Crystal record: Cs2SnBr3Cl3 (R-3m)

Cs2SnBr3Cl3 was modelled from Cs2SnCl6 (Fm-3m) by making a 2 + 2 superlattice of Cl and Br (111) planes.

How was it computed?
We optimised the atoms and lattice with plane-wave r2SCAN in VASP, keeping the symmetry. We then ran the hybrid HSE06@PBE (GPAW) on the result. For comparison we relaxed it with PBEsol (VASP).

Computing times, on virtual CPUs of a shared AMD EPYC server
Method | k-points | One run
r2SCAN (VASP) | 4×4×4 | not given
r2SCAN (GPAW) | 4×4×4 | 60 min on 8 CPUs
PBEsol (VASP) | 4×4×4 | not given
HSE06@PBE (GPAW) | 2×2×2 | 5.8 min on 6 CPUs
One run is the wall time to compute the 18-atom cell from scratch, at fixed geometry with those k-points, plus any analysis of its bands, orbitals and charges, which differs between methods.

The formation energy's elemental references include the Br2 molecule.

Where are the atoms?
data_Cs2SnBr3Cl3
_symmetry_space_group_name_H-M 'R-3m'
_symmetry_Int_Tables_number 166
_cell_length_a 7.617
_cell_length_b 7.617
_cell_length_c 37.107
_cell_angle_alpha 90
_cell_angle_beta 90
_cell_angle_gamma 120
loop_
_atom_site_label
_atom_site_fract_x
_atom_site_fract_y
_atom_site_fract_z
Br1 0.5045 0.009 0.1225
Cl1 0.3621 0.1811 0.0434
Sn1 0 0 0.2515
Cs1 0 0 0.122
Cs2 0 0 0.3727

Sn has 3 Br at 2.62 and 3 Cl at 2.46 Å.

What does the calculation predict?
Property | Method and value
Band gap (eV) | r2SCAN gives 2.27, HSE06@PBE gives 2.94, PBEsol gives 1.70
Formation energy (eV/atom) | r2SCAN gives −1.674, PBEsol gives −1.501
Volume per atom (Å³) | r2SCAN gives 34.53, PBEsol gives 33.18
Harmonic-mean electron mass (m_e) | r2SCAN gives 0.493, PBEsol gives 0.420

In r2SCAN the gap is direct in this ordered cell; the valence edge is mainly Br p; the conduction edge is mainly Sn s and Br p.

What is known of its stability?
At 0 K, the machine-learned potential PET-MAD-S 1.6 finds no imaginary vibration in a supercell of 72 atoms.